Relaxed structures: ScInN2

In ScInN2, a fraction x of the Sc atoms was replaced by Ga. Every composition used one cell of 12 atoms with 3 of these sites, and the atoms and the lattice relaxed.

GaInN2 (C2/m), relaxed in PBEsol (VASP):
{"group": "C2/m", "cell": {"a": 5.433, "b": 3.139, "c": 5.459, "beta": 109.35}, "sites": [["Ga", "2d", 0, 0.5, 0.5], ["In", "2a", 0, 0, 0], ["N", "4i", 0.2425, 0, 0.7261]]}
